Orthorhombic LaCo2Ga5 from first principles

The starting structure is a calculated one, made by putting other elements into a structure from the Materials Project or the Crystallography Open Database and relaxing it with the learned potential PET-OMat.

Structure relaxed by r2SCAN in our DFT code. Relaxed separately: the hybrid HSE06 (our DFT code) and PBEsol (our DFT code).

Computing times, on virtual CPUs of a shared AMD EPYC server
Method | k-points | One run
r2SCAN (our DFT code) | 10×10×10 | 2.7 min on 1 CPU
PBEsol (our DFT code) | 10×10×10 | 1.7 min on 1 CPU
r2SCAN+rVV10 (our DFT code) | 10×10×10 | 1.7 min on 1 CPU
HSE06 (our DFT code) | 8×8×8 | 72 s on 12 CPUs
One run is the wall time to compute the 8-atom cell from scratch, at fixed geometry with those k-points, plus any analysis of its bands, orbitals and charges, which differs between methods.

The properties listed below are for a state with no moment on Co. HSE06 tends to make a metal's bands too wide and its moments too large, so a GGA is often nearer to measurement. The density of states is a broadened average over interpolated bands, and can be 20% or more from the value at the Fermi level itself.

The crystal is orthorhombic (Immm). Its primitive cell in POSCAR format:
LaCo2Ga5
1.0
-2.005 3.4152 4.9091
2.005 -3.4152 4.9091
2.005 3.4152 -4.9091
Co Ga La
2 5 1
Direct
0.2704 0.7704 0.5
0.7296 0.2296 0.5
0.5 0 0.5
0.5308 0.3381 0.1928
0.4692 0.6619 0.8072
0.1453 0.3381 0.8072
0.8547 0.6619 0.1928
0 0 0

Property | Method and value
Formation energy (eV/atom) | r2SCAN gives −0.421, HSE06 gives −0.341, PBEsol gives −0.485
Volume per atom (Å³) | r2SCAN gives 16.81, HSE06 gives 16.78, PBEsol gives 16.43
Bulk modulus (GPa) | PBEsol gives 101
Density of states within 0.4 eV of E_F (states/eV per atom) | r2SCAN gives 0.53, HSE06 gives 0.39, PBEsol gives 0.55
Shear modulus (GPa) | PBEsol gives 48

It has no band gap in r2SCAN, and the states at the Fermi level are mainly Co d and Ga p. It has none in HSE06 either. The machine-learned potential SevenNet-l3i5 disagrees on the shear modulus, giving 25 GPa. Local-orbital BLYP in the program SIESTA disagrees on the volume per atom, giving 18.50 Å³.

At 0 K, r2SCAN finds no imaginary vibration at the zone centre.